Trigonal NbSi5C4Ge2 from first principles

This crystal was derived from SnSi5C4Ge2 (P3m1; itself made from SiC by substitution) by replacing Sn by Nb.

The geometry is from r2SCAN (our DFT code, 500 eV cutoff) under symmetry constraints. Values from the hybrid HSE06 (our DFT code), the machine-learned potential SevenNet-0 and the hybrid HSEsol (our DFT code) follow a separate relaxation.

Computing times, on virtual CPUs of a shared AMD EPYC server
Method | k-points | One run
r2SCAN (our DFT code) | 12×12×2 | 68 s on 1 CPU
SCAN (VASP) | 12×12×2 | not given
r2SCAN-L (VASP) | 12×12×2 | not given
HSE06 (our DFT code) | 11×11×2 | 83 s on 4 CPUs
HSEsol (our DFT code) | 11×11×2 | 74 s on 4 CPUs
SevenNet-0 | n/a | under 1 s on 1 CPU
One run is the wall time to compute the 12-atom cell from scratch, at fixed geometry with those k-points, plus any analysis of its bands, orbitals and charges, which differs between methods.

A machine-learned potential finds that this structure, once disturbed, distorts and gains at least 123 meV per atom. The formation energy's elemental references include diamond-cubic C. HSE06 tends to make a metal's bands too wide and its moments too large, so a GGA is often nearer to measurement. HSEsol tends to make a metal's bands too wide and its moments too large, so a GGA is often nearer to measurement. HSEsol is HSE06's screened hybrid on PBEsol in place of PBE. The density of states is a broadened average over interpolated bands, and can be 20% or more from the value at the Fermi level itself.

The crystal is trigonal (P3m1). Its primitive cell in extended XYZ format, in Å:
12
Lattice="3.2614 0 0 -1.6307 2.8245 0 0 0 17.8388" pbc="T T T"
C 0 1.883 3.493
C 1.631 0.941 5.969
C 0 1.883 12.018
C 1.631 0.941 14.494
Si 0 1.883 5.34
Si 1.631 0.941 7.828
Si 0 0 11.458
Si 0 1.883 13.932
Si 1.631 0.941 16.397
Ge 0 0 17.823
Ge 0 0 9.082
Nb 0 0 2.578

Formation energy (eV/atom): r2SCAN gives 0.181, HSE06 gives 0.228, SevenNet-0 gives 0.108
Volume per atom (Å³): r2SCAN gives 13.69, HSE06 gives 13.54, SevenNet-0 gives 13.94, HSEsol gives 13.33
Density of states within 0.4 eV of E_F (states/eV per atom): r2SCAN gives 0.27, HSE06 gives 0.24, HSEsol gives 0.24
Highest phonon at Γ (cm⁻¹): r2SCAN gives 837, SevenNet-0 gives 772

It has no band gap in r2SCAN. It has none in HSE06 or HSEsol either.

At 0 K, r2SCAN finds no imaginary vibration at the zone centre, though PBEsol in our DFT code finds a vibration that is very soft or unstable. In r2SCAN it is unstable against its elements.